Relaxed structures: SrTiO3

A uniaxial stress strained SrTiO3 along [001]. Positive strain is tensile. The atoms and the rest of the lattice relaxed, so that the only stress is the imposed one.

SrTiO3 (I4/mcm), -1% uniaxial strain along [001], relaxed in PBEsol:
{"group": "I4/mcm", "cell": {"a": 5.503, "c": 7.731}, "sites": [["O", "4a", 0, 0, 0.25], ["O", "8h", 0.2287, 0.2713, 0], ["Sr", "4b", 0, 0.5, 0.25], ["Ti", "4c", 0, 0, 0]]}

SrTiO3 (I4/mcm), +1% uniaxial strain along [001], relaxed in PBEsol:
{"group": "I4/mcm", "cell": {"a": 5.471, "c": 7.887}, "sites": [["O", "4a", 0, 0, 0.25], ["O", "8h", 0.2226, 0.2774, 0], ["Sr", "4b", 0, 0.5, 0.25], ["Ti", "4c", 0, 0, 0]]}

SrTiO3 (I4/mcm), +2% uniaxial strain along [001], relaxed in PBEsol:
{"group": "I4/mcm", "cell": {"a": 5.456, "c": 7.965}, "sites": [["O", "4a", 0, 0, 0.25], ["O", "8h", 0.2199, 0.2801, 0], ["Sr", "4b", 0, 0.5, 0.25], ["Ti", "4c", 0, 0, 0]]}

SrTiO3 (I4/mcm), +2% uniaxial strain along [001], other dimensions held, relaxed in PBEsol:
{"group": "I4/mcm", "cell": {"a": 5.487, "c": 7.965}, "sites": [["O", "4a", 0, 0, 0.25], ["O", "8h", 0.2226, 0.2774, 0], ["Sr", "4b", 0, 0.5, 0.25], ["Ti", "4c", 0, 0, 0]]}
